Relaxed structures: PtAg3

In PtAg3, one Pt atom in 8 was replaced by Co, Ni or Ir. All runs used one cell of 32 atoms, in which the atoms and the lattice relaxed.

PtAg3 (Pm-3m), relaxed in HSE12s:
{"group": "Pm-3m", "cell": {"a": 4.074}, "sites": [["Ag", "3c", 0, 0.5, 0.5], ["Pt", "1a", 0, 0, 0]]}

Co substituting for Pt in PtAg3 (Pm-3m), 1 in 8, spin-polarized, relaxed in r2SCAN:
{"group": "Pm-3m", "cell": {"a": 8.096}, "sites": [["Ag", "12i", 0, 0.2484, 0.2484], ["Ag", "12j", 0.2498, 0.2498, 0.5], ["Co", "1a", 0, 0, 0], ["Pt", "1b", 0.5, 0.5, 0.5], ["Pt", "3c", 0, 0.5, 0.5], ["Pt", "3d", 0, 0, 0.5]]}

Co substituting for Pt in PtAg3 (Pm-3m), 1 in 8, spin-polarized, relaxed in PBEsol:
{"group": "Pm-3m", "cell": {"a": 8.006}, "sites": [["Ag", "12i", 0, 0.2479, 0.2479], ["Ag", "12j", 0.2498, 0.2498, 0.5], ["Co", "1a", 0, 0, 0], ["Pt", "1b", 0.5, 0.5, 0.5], ["Pt", "3c", 0, 0.5, 0.5], ["Pt", "3d", 0, 0, 0.5]]}

Co substituting for Pt in PtAg3 (Pm-3m), 1 in 8, spin-polarized, relaxed in HSE06:
{"group": "Pm-3m", "cell": {"a": 8.136}, "sites": [["Ag", "12i", 0, 0.2493, 0.2493], ["Ag", "12j", 0.2499, 0.2499, 0.5], ["Co", "1a", 0, 0, 0], ["Pt", "1b", 0.5, 0.5, 0.5], ["Pt", "3c", 0, 0.5, 0.5], ["Pt", "3d", 0, 0, 0.5]]}

Co substituting for Pt in PtAg3 (Pm-3m), 1 in 8, spin-polarized, relaxed in HSE12s:
{"group": "Pm-3m", "cell": {"a": 8.148}, "sites": [["Ag", "12i", 0, 0.2496, 0.2496], ["Ag", "12j", 0.25, 0.25, 0.5], ["Co", "1a", 0, 0, 0], ["Pt", "1b", 0.5, 0.5, 0.5], ["Pt", "3c", 0, 0.5, 0.5], ["Pt", "3d", 0, 0, 0.5]]}

Ni substituting for Pt in PtAg3 (Pm-3m), 1 in 8, relaxed in r2SCAN:
{"group": "Pm-3m", "cell": {"a": 8.084}, "sites": [["Ag", "12i", 0, 0.2471, 0.2471], ["Ag", "12j", 0.2496, 0.2496, 0.5], ["Ni", "1a", 0, 0, 0], ["Pt", "1b", 0.5, 0.5, 0.5], ["Pt", "3c", 0, 0.5, 0.5], ["Pt", "3d", 0, 0, 0.5]]}

Ni substituting for Pt in PtAg3 (Pm-3m), 1 in 8, relaxed in PBEsol:
{"group": "Pm-3m", "cell": {"a": 7.999}, "sites": [["Ag", "12i", 0, 0.2472, 0.2472], ["Ag", "12j", 0.2496, 0.2496, 0.5], ["Ni", "1a", 0, 0, 0], ["Pt", "1b", 0.5, 0.5, 0.5], ["Pt", "3c", 0, 0.5, 0.5], ["Pt", "3d", 0, 0, 0.5]]}

Ni substituting for Pt in PtAg3 (Pm-3m), 1 in 8, relaxed in HSE06:
{"group": "Pm-3m", "cell": {"a": 8.12}, "sites": [["Ag", "12i", 0, 0.2476, 0.2476], ["Ag", "12j", 0.2496, 0.2496, 0.5], ["Ni", "1a", 0, 0, 0], ["Pt", "1b", 0.5, 0.5, 0.5], ["Pt", "3c", 0, 0.5, 0.5], ["Pt", "3d", 0, 0, 0.5]]}

Ni substituting for Pt in PtAg3 (Pm-3m), 1 in 8, relaxed in HSE12s:
{"group": "Pm-3m", "cell": {"a": 8.13}, "sites": [["Ag", "12i", 0, 0.2477, 0.2477], ["Ag", "12j", 0.2496, 0.2496, 0.5], ["Ni", "1a", 0, 0, 0], ["Pt", "1b", 0.5, 0.5, 0.5], ["Pt", "3c", 0, 0.5, 0.5], ["Pt", "3d", 0, 0, 0.5]]}

Ir substituting for Pt in PtAg3 (Pm-3m), 1 in 8, relaxed in r2SCAN:
{"group": "Pm-3m", "cell": {"a": 8.098}, "sites": [["Ag", "12i", 0, 0.249, 0.249], ["Ag", "12j", 0.2499, 0.2499, 0.5], ["Ir", "1a", 0, 0, 0], ["Pt", "1b", 0.5, 0.5, 0.5], ["Pt", "3c", 0, 0.5, 0.5], ["Pt", "3d", 0, 0, 0.5]]}

Ir substituting for Pt in PtAg3 (Pm-3m), 1 in 8, relaxed in PBEsol:
{"group": "Pm-3m", "cell": {"a": 8.013}, "sites": [["Ag", "12i", 0, 0.2492, 0.2492], ["Ag", "12j", 0.25, 0.25, 0.5], ["Ir", "1a", 0, 0, 0], ["Pt", "1b", 0.5, 0.5, 0.5], ["Pt", "3c", 0, 0.5, 0.5], ["Pt", "3d", 0, 0, 0.5]]}

Ir substituting for Pt in PtAg3 (Pm-3m), 1 in 8, relaxed in HSE06:
{"group": "Pm-3m", "cell": {"a": 8.132}, "sites": [["Ag", "12i", 0, 0.2488, 0.2488], ["Ag", "12j", 0.2499, 0.2499, 0.5], ["Ir", "1a", 0, 0, 0], ["Pt", "1b", 0.5, 0.5, 0.5], ["Pt", "3c", 0, 0.5, 0.5], ["Pt", "3d", 0, 0, 0.5]]}

Ir substituting for Pt in PtAg3 (Pm-3m), 1 in 8, relaxed in HSE12s:
{"group": "Pm-3m", "cell": {"a": 8.142}, "sites": [["Ag", "12i", 0, 0.2488, 0.2488], ["Ag", "12j", 0.2499, 0.2499, 0.5], ["Ir", "1a", 0, 0, 0], ["Pt", "1b", 0.5, 0.5, 0.5], ["Pt", "3c", 0, 0.5, 0.5], ["Pt", "3d", 0, 0, 0.5]]}
